Relaxed structures: WMoGe2

The outermost plane of Ge on both faces of a (10-10) film of WMoGe2 was replaced by Si or P. The film has 12 atoms in its cell. They relaxed, at the in-plane lattice that an earlier step gave it.

A (10-10) film of WMoGe2, about 8 Å thick, relaxed in PBEsol (GPAW):
12
Lattice="3.1425 0 0 0 7.2652 0 0 0 20.261" pbc="T T F"
Ge 0 5.5 6.519
Mo 1.571 3.766 7.5
W 1.571 7.202 7.62
Ge 0 1.877 8.141
Ge 1.571 5.41 9.327
W 0 0 10.13
Mo 0 3.633 10.13
Ge 1.571 1.855 10.934
Ge 0 5.388 12.12
W 1.571 0.064 12.641
Mo 1.571 3.499 12.761
Ge 0 1.765 13.742

A (10-10) film of WMoGe2, about 8 Å thick, with Si for the outermost Ge, relaxed in PBEsol (GPAW):
12
Lattice="3.1425 0 0 0 7.2652 0 0 0 20.2222" pbc="T T F"
Si 0 5.497 6.62
Mo 1.571 3.792 7.475
W 1.571 7.176 7.586
Ge 0 1.874 8.1
Ge 1.571 5.413 9.325
W 0 0 10.111
Mo 0 3.633 10.111
Ge 1.571 1.852 10.897
Ge 0 5.391 12.123
W 1.571 0.089 12.636
Mo 1.571 3.473 12.747
Si 0 1.769 13.602

A (10-10) film of WMoGe2, about 8 Å thick, with P for the outermost Ge, relaxed in PBEsol (GPAW):
12
Lattice="3.1425 0 0 0 7.2652 0 0 0 20.2222" pbc="T T F"
P 0 5.51 6.577
Mo 1.571 3.901 7.53
W 1.571 7.072 7.626
Ge 0 1.871 8.012
Ge 1.571 5.416 9.436
W 0 0 10.111
Mo 0 3.633 10.111
Ge 1.571 1.849 10.786
Ge 0 5.394 12.21
W 1.571 0.193 12.596
Mo 1.571 3.364 12.693
P 0 1.755 13.646
